Relaxed structures: Mg3N2O8

A uniaxial stress strained Mg3N2O8 along [001]. Positive strain is tensile. The atoms and the rest of the lattice relaxed, so that the only stress is the imposed one.

Mg3N2O8 (P21/c), -2% uniaxial strain along [001], relaxed in PBE (VASP):
{"group": "P2_1/c", "cell": {"a": 4.665, "b": 8.465, "c": 8.42, "beta": 122.49}, "sites": [["Mg", "2b", 0.5, 0, 0], ["Mg", "4e", 0.4481, 0.6494, 0.8751], ["N", "4e", 0.1893, 0.1866, 0.2096], ["O", "4e", 0.1394, 0.6721, 0.3378], ["O", "4e", 0.2178, 0.1533, 0.0574], ["O", "4e", 0.2986, 0.1557, 0.7589], ["O", "4e", 0.3939, 0.0867, 0.3588]]}

Mg3N2O8 (P21/c), -1% uniaxial strain along [001], relaxed in PBE (VASP):
{"group": "P2_1/c", "cell": {"a": 4.668, "b": 8.442, "c": 8.506, "beta": 122.58}, "sites": [["Mg", "2b", 0.5, 0, 0], ["Mg", "4e", 0.4522, 0.6492, 0.8761], ["N", "4e", 0.1905, 0.1869, 0.2112], ["O", "4e", 0.1393, 0.6728, 0.3375], ["O", "4e", 0.2208, 0.1529, 0.0611], ["O", "4e", 0.3006, 0.1552, 0.7604], ["O", "4e", 0.3931, 0.0869, 0.3599]]}

Mg3N2O8 (P21/c), +1% uniaxial strain along [001], relaxed in PBE (VASP):
{"group": "P2_1/c", "cell": {"a": 4.674, "b": 8.399, "c": 8.626, "beta": 122.43}, "sites": [["Mg", "2b", 0.5, 0, 0], ["Mg", "4e", 0.296, 0.1484, 0.3775], ["N", "4e", 0.2349, 0.6876, 0.7139], ["O", "4e", 0.0905, 0.1523, 0.9326], ["O", "4e", 0.221, 0.6539, 0.2625], ["O", "4e", 0.3303, 0.5878, 0.8619], ["O", "4e", 0.4654, 0.6739, 0.6631]]}

Mg3N2O8 (P21/c), +2% uniaxial strain along [001], relaxed in PBE (VASP):
{"group": "P2_1/c", "cell": {"a": 4.677, "b": 8.379, "c": 8.634, "beta": 121.86}, "sites": [["Mg", "2b", 0.5, 0, 0], ["Mg", "4e", 0.294, 0.148, 0.3781], ["N", "4e", 0.2362, 0.688, 0.7151], ["O", "4e", 0.0865, 0.152, 0.9296], ["O", "4e", 0.2211, 0.6533, 0.2634], ["O", "4e", 0.3319, 0.5883, 0.8629], ["O", "4e", 0.466, 0.6745, 0.6634]]}

Mg3N2O8 (P21/c), +2% uniaxial strain along [001], other dimensions held, relaxed in PBE (VASP):
{"group": "P2_1/c", "cell": {"a": 4.698, "b": 8.42, "c": 8.644, "beta": 122.05}, "sites": [["Mg", "2b", 0.5, 0, 0], ["Mg", "4e", 0.2956, 0.1485, 0.378], ["N", "4e", 0.2342, 0.6877, 0.7146], ["O", "4e", 0.089, 0.1518, 0.9297], ["O", "4e", 0.2193, 0.6546, 0.2636], ["O", "4e", 0.3322, 0.5876, 0.8624], ["O", "4e", 0.4615, 0.6748, 0.6618]]}
